Relaxed structures: Si3Ge2Sn

One point defect at a time was put into Si3Ge2Sn: Si vacancy (next to 2 Ge and 2 Si); Sn vacancy. The perfect cell has 30 atoms. Its lattice was held, and the atoms relaxed.

A neutral Sn vacancy in Si3Ge2Sn (I-4m2), 30-atom cell, relaxed in r2SCAN (our DFT code):
{"group": "I-4", "cell": {"a": 8.987, "c": 17.169}, "sites": [["Ge", "4e", 0, 0, 0.1576], ["Ge", "8g", 0.0727, 0.3568, 0.3451], ["Ge", "8g", 0.0883, 0.2897, 0.6559], ["Si", "2b", 0, 0, 0.5], ["Si", "4f", 0, 0.5, 0.5783], ["Si", "8g", 0.0913, 0.7962, 0.0777], ["Si", "8g", 0.0977, 0.7959, 0.4244], ["Si", "8g", 0.106, 0.2949, 0.996], ["Sn", "8g", 0.1342, 0.8087, 0.7472]]}

A neutral Sn vacancy in Si3Ge2Sn (I-4m2), 30-atom cell, relaxed in PBEsol (our DFT code):
{"group": "I-4", "cell": {"a": 8.974, "c": 17.12}, "sites": [["Ge", "4e", 0, 0, 0.1576], ["Ge", "8g", 0.0718, 0.3596, 0.3431], ["Ge", "8g", 0.0876, 0.2892, 0.6555], ["Si", "2b", 0, 0, 0.5], ["Si", "4f", 0, 0.5, 0.5776], ["Si", "8g", 0.0917, 0.7953, 0.0781], ["Si", "8g", 0.0959, 0.7954, 0.4238], ["Si", "8g", 0.1063, 0.295, 0.9964], ["Sn", "8g", 0.1352, 0.8083, 0.7472]]}

A neutral Sn vacancy in Si3Ge2Sn (I-4m2), 30-atom cell, relaxed in LDA (CP2K):
{"group": "I-4", "cell": {"a": 8.88, "c": 16.892}, "sites": [["Ge", "4e", 0, 0, 0.1581], ["Ge", "8g", 0.0728, 0.3574, 0.3425], ["Ge", "8g", 0.0883, 0.2898, 0.6562], ["Si", "2b", 0, 0, 0.5], ["Si", "4f", 0, 0.5, 0.5782], ["Si", "8g", 0.0918, 0.7954, 0.0785], ["Si", "8g", 0.0962, 0.7955, 0.4234], ["Si", "8g", 0.1062, 0.2951, 0.9963], ["Sn", "8g", 0.1332, 0.808, 0.7475]]}
